Relaxed structures: YVO4

A uniaxial stress strained YVO4 along [001]. Positive strain is tensile. The atoms and the rest of the lattice relaxed, so that the only stress is the imposed one.

YVO4 (I41/amd), +0.5% uniaxial strain along [001], relaxed in r2SCAN (VASP):
{"group": "I4_1/amd", "origin": 2, "cell": {"a": 7.12, "c": 6.328}, "sites": [["O", "16h", 0, 0.0654, 0.7015], ["V", "4a", 0, 0.25, 0.875], ["Y", "4b", 0, 0.25, 0.375]]}

YVO4 (I41/amd), +0.5% uniaxial strain along [001], relaxed in PBEsol (VASP):
{"group": "I4_1/amd", "origin": 2, "cell": {"a": 7.098, "c": 6.277}, "sites": [["O", "16h", 0, 0.065, 0.7003], ["V", "4a", 0, 0.25, 0.875], ["Y", "4b", 0, 0.25, 0.375]]}

YVO4 (I41/amd), +1% uniaxial strain along [001], relaxed in r2SCAN (VASP):
{"group": "I4_1/amd", "origin": 2, "cell": {"a": 7.11, "c": 6.359}, "sites": [["O", "16h", 0, 0.0653, 0.7019], ["V", "4a", 0, 0.25, 0.875], ["Y", "4b", 0, 0.25, 0.375]]}

YVO4 (I41/amd), +1% uniaxial strain along [001], relaxed in PBEsol (VASP):
{"group": "I4_1/amd", "origin": 2, "cell": {"a": 7.088, "c": 6.308}, "sites": [["O", "16h", 0, 0.065, 0.7007], ["V", "4a", 0, 0.25, 0.875], ["Y", "4b", 0, 0.25, 0.375]]}

YVO4 (I41/amd), +1.5% uniaxial strain along [001], relaxed in r2SCAN (VASP):
{"group": "I4_1/amd", "origin": 2, "cell": {"a": 7.099, "c": 6.391}, "sites": [["O", "16h", 0, 0.0652, 0.7023], ["V", "4a", 0, 0.25, 0.875], ["Y", "4b", 0, 0.25, 0.375]]}

YVO4 (I41/amd), +1.5% uniaxial strain along [001], relaxed in PBEsol (VASP):
{"group": "I4_1/amd", "origin": 2, "cell": {"a": 7.078, "c": 6.34}, "sites": [["O", "16h", 0, 0.0649, 0.7011], ["V", "4a", 0, 0.25, 0.875], ["Y", "4b", 0, 0.25, 0.375]]}

YVO4 (I41/amd), +1.5% uniaxial strain along [001], other dimensions held, relaxed in r2SCAN (VASP):
{"group": "I4_1/amd", "origin": 2, "cell": {"a": 7.131, "c": 6.391}, "sites": [["O", "16h", 0, 0.0657, 0.7023], ["V", "4a", 0, 0.25, 0.875], ["Y", "4b", 0, 0.25, 0.375]]}

YVO4 (I41/amd), +1.5% uniaxial strain along [001], other dimensions held, relaxed in PBEsol (VASP):
{"group": "I4_1/amd", "origin": 2, "cell": {"a": 7.108, "c": 6.34}, "sites": [["O", "16h", 0, 0.0653, 0.701], ["V", "4a", 0, 0.25, 0.875], ["Y", "4b", 0, 0.25, 0.375]]}
